Relaxed structures: Mg2Cd2S3Te

Films of Mg2Cd2S3Te with (11-20) faces were cut to different thicknesses. Each has the bulk's composition, and bare surfaces. Indices refer to the conventional cell of the ordered crystal (P3m1). The in-plane lattice was held at the bulk's, and all atoms relaxed.

Mg2Cd2S3Te (P3m1), relaxed in HSE06:
{"group": "P3m1", "cell": {"a": 4.22, "c": 13.679}, "sites": [["Cd", "1b", "1/3", "2/3", 0.9879], ["Cd", "1c", "2/3", "1/3", 0.2313], ["Mg", "1b", "1/3", "2/3", 0.5294], ["Mg", "1c", "2/3", "1/3", 0.7538], ["S", "1b", "1/3", "2/3", 0.8004], ["S", "1c", "2/3", "1/3", 0.045], ["S", "1c", "2/3", "1/3", 0.5747], ["Te", "1b", "1/3", "2/3", 0.3236]]}

Mg2Cd2S3Te (P3m1), relaxed in r2SCAN+D3(BJ):
{"group": "P3m1", "cell": {"a": 4.194, "c": 13.602}, "sites": [["Cd", "1b", "1/3", "2/3", 0.9879], ["Cd", "1c", "2/3", "1/3", 0.2307], ["Mg", "1b", "1/3", "2/3", 0.5297], ["Mg", "1c", "2/3", "1/3", 0.7542], ["S", "1b", "1/3", "2/3", 0.8001], ["S", "1c", "2/3", "1/3", 0.0446], ["S", "1c", "2/3", "1/3", 0.5747], ["Te", "1b", "1/3", "2/3", 0.3241]]}

The (11-20) surface of Mg2Cd2S3Te (P3m1), 4.2 Å film, relaxed in HSE06:
16
Lattice="13.6769 0 0 0 7.3098 0 0 0 15.1" pbc="T T F"
Te 9.251 1.412 5.917
S 12.729 6.087 6.4
S 2.52 1.123 6.556
S 5.83 6.044 6.581
Mg 6.863 0.797 7.106
Cd 0.166 0.819 7.212
Mg 3.572 6.417 7.201
Cd 10.412 6.54 7.16
Mg 3.572 2.762 7.899
Cd 10.412 2.885 7.94
Cd 0.166 4.474 7.888
Mg 6.863 4.452 7.994
S 5.83 2.389 8.519
S 2.52 4.778 8.544
S 12.729 2.432 8.7
Te 9.251 5.067 9.183

The (11-20) surface of Mg2Cd2S3Te (P3m1), 4.2 Å film, relaxed in PBEsol:
16
Lattice="13.5375 0 0 0 7.2726 0 0 0 15.1" pbc="T T F"
Te 9.163 1.417 5.917
S 12.601 6.089 6.392
S 2.485 1.125 6.517
S 5.77 5.965 6.535
Mg 6.806 0.738 7.143
Cd 0.16 0.843 7.231
Mg 3.527 6.382 7.204
Cd 10.309 6.532 7.185
Mg 3.527 2.746 7.896
Cd 10.309 2.895 7.915
Cd 0.16 4.48 7.869
Mg 6.806 4.374 7.957
S 5.77 2.329 8.565
S 2.485 4.761 8.583
S 12.601 2.452 8.708
Te 9.163 5.053 9.183

The (11-20) surface of Mg2Cd2S3Te (P3m1), 4.2 Å film, relaxed in r2SCAN:
16
Lattice="13.6765 0 0 0 7.3036 0 0 0 15.1" pbc="T T F"
Te 9.261 1.428 5.904
S 12.721 6.066 6.384
S 2.51 1.119 6.561
S 5.834 6.041 6.585
Mg 6.875 0.799 7.105
Cd 0.156 0.8 7.223
Mg 3.57 6.407 7.198
Cd 10.415 6.553 7.169
Mg 3.57 2.755 7.902
Cd 10.415 2.901 7.931
Cd 0.156 4.452 7.877
Mg 6.875 4.451 7.995
S 5.834 2.389 8.515
S 2.51 4.771 8.539
S 12.721 2.414 8.716
Te 9.261 5.08 9.196

The (11-20) surface of Mg2Cd2S3Te (P3m1), 4.2 Å film, relaxed in r2SCAN+D3(BJ):
16
Lattice="13.6045 0 0 0 7.2649 0 0 0 15.1" pbc="T T F"
Te 9.209 1.454 5.895
S 12.651 6.019 6.368
S 2.499 1.125 6.544
S 5.809 5.984 6.561
Mg 6.843 0.778 7.106
Cd 0.152 0.79 7.216
Mg 3.554 6.373 7.187
Cd 10.355 6.536 7.158
Mg 3.554 2.741 7.913
Cd 10.355 2.904 7.942
Cd 0.152 4.422 7.884
Mg 6.843 4.41 7.994
S 5.809 2.352 8.539
S 2.499 4.758 8.556
S 12.651 2.386 8.732
Te 9.209 5.087 9.205

The (11-20) surface of Mg2Cd2S3Te (P3m1), 6.3 Å film, relaxed in HSE06:
24
Lattice="13.6769 0 0 0 7.3098 0 0 0 17.1999" pbc="T T F"
Te 9.299 1.509 6.015
S 12.965 5.98 6.408
S 2.661 1.263 6.557
S 5.803 6.021 6.556
Cd 10.566 6.489 6.667
Cd 0.272 0.867 6.913
Mg 6.772 0.854 6.87
Mg 3.504 6.38 6.922
Cd 10.165 2.317 8.6
Mg 3.351 2.426 8.6
S 5.87 2.361 8.6
S 12.805 2.377 8.6
Mg 6.401 4.836 8.6
Cd 13.602 4.841 8.6
S 2.584 4.851 8.6
Te 9.246 4.983 8.6
Cd 0.272 0.867 10.287
Mg 6.772 0.854 10.33
Mg 3.504 6.38 10.278
Cd 10.566 6.489 10.533
S 2.661 1.263 10.643
S 5.803 6.021 10.644
S 12.965 5.98 10.792
Te 9.299 1.509 11.185

The (11-20) surface of Mg2Cd2S3Te (P3m1), 6.3 Å film, relaxed in PBEsol:
24
Lattice="13.5375 0 0 0 7.2726 0 0 0 17.1999" pbc="T T F"
Te 9.235 1.526 6.022
S 12.84 5.944 6.416
S 2.624 1.279 6.538
S 5.747 5.958 6.532
Cd 10.469 6.49 6.731
Mg 6.723 0.823 6.881
Mg 3.454 6.354 6.922
Cd 0.268 0.848 6.968
S 5.809 2.331 8.6
Cd 10.056 2.294 8.6
Mg 3.298 2.405 8.6
S 12.664 2.388 8.6
S 2.543 4.822 8.6
Mg 6.303 4.802 8.6
Cd 13.458 4.831 8.6
Te 9.145 4.95 8.6
Cd 0.268 0.848 10.232
Mg 6.723 0.823 10.319
Mg 3.454 6.354 10.278
Cd 10.469 6.49 10.469
S 2.624 1.279 10.662
S 5.747 5.958 10.668
S 12.84 5.944 10.783
Te 9.235 1.526 11.178

The (11-20) surface of Mg2Cd2S3Te (P3m1), 6.3 Å film, relaxed in r2SCAN:
24
Lattice="13.6765 0 0 0 7.3036 0 0 0 17.1999" pbc="T T F"
Te 9.302 1.519 6.004
S 12.969 5.967 6.401
S 2.66 1.262 6.558
S 5.801 6.014 6.556
Cd 10.575 6.503 6.684
Cd 0.274 0.856 6.936
Mg 6.772 0.855 6.864
Mg 3.499 6.368 6.916
Cd 10.154 2.302 8.6
Mg 3.351 2.426 8.6
S 5.872 2.359 8.6
S 12.791 2.378 8.6
S 2.577 4.844 8.6
Mg 6.406 4.83 8.6
Cd 13.595 4.838 8.6
Te 9.25 4.979 8.6
Cd 0.274 0.856 10.264
Mg 6.772 0.855 10.336
Mg 3.499 6.368 10.284
Cd 10.575 6.503 10.516
S 2.66 1.262 10.642
S 5.801 6.014 10.644
S 12.969 5.967 10.799
Te 9.302 1.519 11.196

The (11-20) surface of Mg2Cd2S3Te (P3m1), 6.3 Å film, relaxed in r2SCAN+D3(BJ):
24
Lattice="13.6045 0 0 0 7.2649 0 0 0 17.1999" pbc="T T F"
Te 9.257 1.531 5.998
S 12.907 5.92 6.393
S 5.775 5.967 6.549
S 2.652 1.267 6.553
Cd 10.52 6.473 6.678
Mg 6.738 0.847 6.86
Cd 0.27 0.851 6.933
Mg 3.478 6.332 6.912
S 5.845 2.339 8.6
Cd 10.087 2.29 8.6
Mg 3.333 2.415 8.6
S 12.715 2.359 8.6
S 2.561 4.82 8.6
Mg 6.368 4.801 8.6
Cd 13.516 4.811 8.6
Te 9.199 4.967 8.6
Mg 6.738 0.847 10.34
Cd 0.27 0.851 10.267
Mg 3.478 6.332 10.288
Cd 10.52 6.473 10.522
S 2.652 1.267 10.647
S 5.775 5.967 10.651
S 12.907 5.92 10.807
Te 9.257 1.531 11.202

The (11-20) surface of Mg2Cd2S3Te (P3m1), 8.4 Å film, relaxed in HSE06:
32
Lattice="13.6769 0 0 0 7.3098 0 0 0 19.2999" pbc="T T F"
Te 9.277 1.443 5.823
S 12.948 6.014 6.394
S 2.674 1.246 6.561
S 5.836 6.069 6.619
Cd 10.55 6.512 6.731
Cd 0.314 0.836 7.023
Mg 6.86 0.864 7.019
Mg 3.564 6.426 7.103
Cd 10.315 2.379 8.251
Mg 3.337 2.449 8.54
Cd 13.656 4.838 8.495
S 5.831 2.392 8.641
S 12.873 2.397 8.632
Mg 6.451 4.814 8.563
Te 9.276 4.947 8.632
S 2.601 4.853 8.697
S 2.601 1.199 10.603
Mg 6.451 1.16 10.737
Te 9.276 1.292 10.667
S 5.831 6.047 10.659
S 12.873 6.052 10.668
Cd 13.656 1.183 10.805
Mg 3.337 6.104 10.76
Cd 10.315 6.034 11.049
Mg 3.564 2.771 12.197
Cd 0.314 4.49 12.277
Mg 6.86 4.519 12.281
Cd 10.55 2.857 12.569
S 5.836 2.414 12.681
S 2.674 4.901 12.739
S 12.948 2.359 12.906
Te 9.277 5.098 13.476

The (11-20) surface of Mg2Cd2S3Te (P3m1), 8.4 Å film, relaxed in PBEsol:
32
Lattice="13.5375 0 0 0 7.2726 0 0 0 19.2999" pbc="T T F"
Te 9.212 1.448 5.825
S 12.811 5.982 6.423
S 2.635 1.257 6.536
S 5.788 6.014 6.595
Cd 10.446 6.519 6.825
Cd 0.315 0.813 7.087
Mg 6.83 0.828 7.06
Mg 3.527 6.41 7.121
Cd 10.215 2.363 8.245
Mg 3.277 2.435 8.533
Cd 13.509 4.826 8.514
S 5.763 2.365 8.65
S 12.741 2.401 8.644
Mg 6.365 4.778 8.56
S 2.56 4.83 8.709
Te 9.183 4.911 8.667
S 2.56 1.194 10.591
Te 9.183 1.275 10.633
Mg 6.365 1.142 10.74
S 5.763 6.001 10.65
S 12.741 6.037 10.656
Cd 13.509 1.189 10.786
Mg 3.277 6.071 10.767
Cd 10.215 5.999 11.055
Mg 3.527 2.774 12.179
Cd 0.315 4.45 12.213
Mg 6.83 4.465 12.24
Cd 10.446 2.883 12.475
S 5.788 2.377 12.705
S 2.635 4.893 12.764
S 12.811 2.346 12.877
Te 9.212 5.084 13.475

The (11-20) surface of Mg2Cd2S3Te (P3m1), 8.4 Å film, relaxed in r2SCAN:
32
Lattice="13.6765 0 0 0 7.3036 0 0 0 19.2999" pbc="T T F"
Te 9.281 1.45 5.808
S 12.947 6.002 6.387
S 2.669 1.245 6.563
S 5.837 6.063 6.621
Cd 10.556 6.528 6.756
Mg 6.862 0.867 7.011
Cd 0.315 0.819 7.053
Mg 3.56 6.416 7.094
Cd 10.314 2.368 8.242
Mg 3.334 2.447 8.543
Cd 13.653 4.837 8.495
S 5.83 2.39 8.638
S 12.868 2.399 8.639
Mg 6.455 4.81 8.566
Te 9.28 4.939 8.637
S 2.597 4.849 8.695
S 2.597 1.197 10.604
Mg 6.455 1.158 10.734
Te 9.28 1.287 10.663
S 5.83 6.042 10.662
S 12.868 6.051 10.661
Cd 13.653 1.185 10.805
Mg 3.334 6.099 10.757
Cd 10.314 6.02 11.058
Mg 3.56 2.764 12.206
Cd 0.315 4.471 12.247
Mg 6.862 4.519 12.289
Cd 10.556 2.876 12.543
S 5.837 2.411 12.679
S 2.669 4.897 12.736
S 12.947 2.35 12.913
Te 9.281 5.101 13.492

The (11-20) surface of Mg2Cd2S3Te (P3m1), 8.4 Å film, relaxed in r2SCAN+D3(BJ):
32
Lattice="13.6045 0 0 0 7.2649 0 0 0 19.2999" pbc="T T F"
Te 9.235 1.459 5.804
S 12.882 5.956 6.381
S 2.659 1.251 6.559
S 5.812 6.018 6.614
Cd 10.499 6.498 6.76
Mg 6.831 0.858 7.016
Cd 0.313 0.811 7.058
Mg 3.542 6.384 7.094
Cd 10.255 2.358 8.242
Mg 3.314 2.438 8.544
Cd 13.579 4.808 8.495
S 5.8 2.371 8.644
S 12.798 2.38 8.647
Mg 6.417 4.78 8.566
Te 9.227 4.922 8.643
S 2.583 4.828 8.701
S 2.583 1.196 10.599
Mg 6.417 1.148 10.734
Te 9.227 1.29 10.657
S 5.8 6.003 10.656
S 12.798 6.013 10.653
Cd 13.579 1.176 10.805
Mg 3.314 6.07 10.756
Cd 10.255 5.99 11.058
Mg 3.542 2.751 12.206
Cd 0.313 4.444 12.242
Mg 6.831 4.49 12.283
Cd 10.499 2.865 12.54
S 5.812 2.385 12.686
S 2.659 4.883 12.741
S 12.882 2.324 12.919
Te 9.235 5.091 13.496

The (11-20) surface of Mg2Cd2S3Te (P3m1), 10.5 Å film, relaxed in HSE06:
40
Lattice="13.6769 0 0 0 7.3098 0 0 0 21.3999" pbc="T T F"
Te 9.281 1.471 5.811
S 13.001 6.007 6.386
S 2.709 1.265 6.633
Cd 10.594 6.521 6.578
S 5.857 6.073 6.665
Cd 0.341 0.838 7.007
Mg 6.877 0.874 7.028
Mg 3.584 6.427 7.106
Cd 10.295 2.353 8.284
Te 9.274 4.94 8.421
Cd -0.001 4.842 8.522
Mg 3.36 2.443 8.641
S 12.866 2.407 8.591
Mg 6.455 4.839 8.64
S 5.851 2.411 8.66
S 2.606 4.838 8.671
Cd 0.018 1.224 10.7
S 2.624 1.204 10.7
Mg 6.446 1.161 10.7
Te 9.272 1.273 10.7
Cd 10.438 6.036 10.7
Mg 3.271 6.079 10.7
S 5.758 6.067 10.7
S 12.987 6.058 10.7
S 5.851 2.411 12.74
S 2.606 4.838 12.729
Mg 3.36 2.443 12.759
S 12.866 2.407 12.809
Mg 6.455 4.839 12.76
Cd -0.001 4.842 12.878
Te 9.274 4.94 12.979
Cd 10.295 2.353 13.116
Mg 3.584 6.427 14.294
Cd 0.341 0.838 14.393
Mg 6.877 0.874 14.372
S 5.857 6.073 14.735
S 2.709 1.265 14.767
Cd 10.594 6.521 14.822
S 13.001 6.007 15.014
Te 9.281 1.471 15.589

The (11-20) surface of Mg2Cd2S3Te (P3m1), 10.5 Å film, relaxed in PBEsol:
40
Lattice="13.5375 0 0 0 7.2726 0 0 0 21.3999" pbc="T T F"
Te 9.227 1.488 5.83
S 12.875 5.968 6.42
S 2.669 1.28 6.615
S 5.815 6.018 6.646
Cd 10.5 6.526 6.667
Cd 0.341 0.812 7.086
Mg 6.853 0.84 7.067
Mg 3.549 6.411 7.115
Cd 10.19 2.336 8.306
Te 9.18 4.91 8.446
Cd 13.528 4.821 8.545
Mg 3.305 2.427 8.641
S 12.73 2.405 8.618
Mg 6.368 4.808 8.647
S 5.787 2.388 8.659
S 2.567 4.812 8.67
Cd 0.007 1.218 10.7
S 2.583 1.2 10.7
Mg 6.356 1.151 10.7
Te 9.178 1.264 10.7
Mg 3.203 6.047 10.7
S 5.682 6.031 10.7
Cd 10.336 6.007 10.7
S 12.861 6.031 10.7
S 5.787 2.388 12.74
S 2.567 4.812 12.73
Mg 3.305 2.427 12.759
S 12.73 2.405 12.782
Mg 6.368 4.808 12.753
Cd 13.528 4.821 12.855
Te 9.18 4.91 12.954
Cd 10.19 2.336 13.094
Cd 0.341 0.812 14.314
Mg 6.853 0.84 14.333
Mg 3.549 6.411 14.285
Cd 10.5 6.526 14.733
S 2.669 1.28 14.785
S 5.815 6.018 14.754
S 12.875 5.968 14.98
Te 9.227 1.488 15.57

The (11-20) surface of Mg2Cd2S3Te (P3m1), 10.5 Å film, relaxed in r2SCAN:
40
Lattice="13.6765 0 0 0 7.3036 0 0 0 21.3999" pbc="T T F"
Te 9.283 1.478 5.797
S 13.002 5.992 6.383
S 2.704 1.264 6.635
Cd 10.601 6.537 6.6
S 5.857 6.067 6.665
Cd 0.342 0.821 7.037
Mg 6.878 0.875 7.022
Mg 3.579 6.416 7.098
Cd 10.291 2.343 8.277
Te 9.276 4.936 8.423
Cd 13.672 4.839 8.524
Mg 3.359 2.442 8.642
S 12.858 2.408 8.596
Mg 6.458 4.835 8.642
S 5.851 2.409 8.66
S 2.603 4.832 8.671
Cd 0.021 1.228 10.7
S 2.625 1.205 10.7
Mg 6.448 1.159 10.7
Te 9.275 1.273 10.7
Cd 10.447 6.029 10.7
Mg 3.268 6.074 10.7
S 5.756 6.061 10.7
S 12.994 6.056 10.7
S 5.851 2.409 12.74
S 2.603 4.832 12.729
Mg 3.359 2.442 12.758
S 12.858 2.408 12.804
Mg 6.458 4.835 12.758
Cd 13.672 4.839 12.876
Te 9.276 4.936 12.977
Cd 10.291 2.343 13.123
Mg 3.579 6.416 14.302
Cd 0.342 0.821 14.363
Mg 6.878 0.875 14.378
S 5.857 6.067 14.735
S 2.704 1.264 14.765
Cd 10.601 6.537 14.8
S 13.002 5.992 15.017
Te 9.283 1.478 15.603

The (11-20) surface of Mg2Cd2S3Te (P3m1), 10.5 Å film, relaxed in r2SCAN+D3(BJ):
40
Lattice="13.6045 0 0 0 7.2649 0 0 0 21.3999" pbc="T T F"
Te 9.238 1.488 5.8
S 12.937 5.947 6.383
S 2.695 1.269 6.637
Cd 10.543 6.505 6.608
S 5.832 6.021 6.664
Cd 0.339 0.814 7.045
Mg 6.846 0.867 7.029
Mg 3.56 6.381 7.101
Cd 10.229 2.331 8.286
Te 9.224 4.918 8.435
Cd 13.597 4.811 8.53
Mg 3.341 2.431 8.648
S 12.785 2.391 8.605
Mg 6.42 4.807 8.65
S 5.823 2.391 8.666
S 2.589 4.809 8.678
Mg 6.41 1.148 10.7
Cd 0.022 1.224 10.7
S 2.614 1.203 10.7
Te 9.221 1.271 10.7
Mg 3.245 6.045 10.7
S 5.723 6.025 10.7
Cd 10.4 6.001 10.7
S 12.935 6.022 10.7
S 5.823 2.391 12.733
S 2.589 4.809 12.722
Mg 3.341 2.431 12.752
S 12.785 2.391 12.795
Mg 6.42 4.807 12.75
Cd 13.597 4.811 12.87
Te 9.224 4.918 12.965
Cd 10.229 2.331 13.114
Mg 3.56 6.381 14.299
Cd 0.339 0.814 14.355
Mg 6.846 0.867 14.371
S 5.832 6.021 14.736
S 2.695 1.269 14.763
Cd 10.543 6.505 14.792
S 12.937 5.947 15.017
Te 9.238 1.488 15.6
